Hexagonal AgAu3InBi from first principles

AgAu3InBi was derived from AgCu3InBi (P-6m2; itself made from Cu2In by substitution) by replacing Cu by Au.

We optimised the atoms and lattice with plane-wave PBE in Quantum ESPRESSO, keeping the symmetry. For comparison we relaxed it with the machine-learned potential PET-OMat-S.

Computing times, on virtual CPUs of a shared server
Method | k-points | One run
PBE (Quantum ESPRESSO) | 9×9×6 | 77 s on 8 CPUs
r2SCAN (VASP) | 9×9×6 | not given
PET-OMat-S | n/a | under 1 s on 1 CPU
One run is the wall time to compute the 6-atom cell from scratch, at fixed geometry with those k-points, plus any analysis of its bands, orbitals and charges, which differs between methods.

A machine-learned potential finds that this structure, once disturbed, distorts and gains at least 82 meV per atom. The density of states is a broadened average over interpolated bands, and can be 20% or more from the value at the Fermi level itself.

The crystal is hexagonal (P-6m2). Its primitive cell in POSCAR format:
AgAu3InBi
1.0
5.032 0 0
-2.516 4.3578 0
0 0 5.8511
Au Ag In Bi
3 1 1 1
Direct
0.6667 0.3333 0.7414
0.6667 0.3333 0.2586
0.3333 0.6667 0
0 0 0.5
0.3333 0.6667 0.5
0 0 0

Method | Formation energy (eV/atom) | Volume per atom (Å³) | Density of states at E_F (states/eV per atom)
PBE | 0.044 | 21.38 | 0.36
PET-OMat-S | 0.035 | 21.44 | n/a

It has no band gap in PBE.

At 0 K, PET-OMat-S finds it unstable, with imaginary vibration at the zone centre (down to 28i cm⁻¹). In PBE it is unstable against its elements.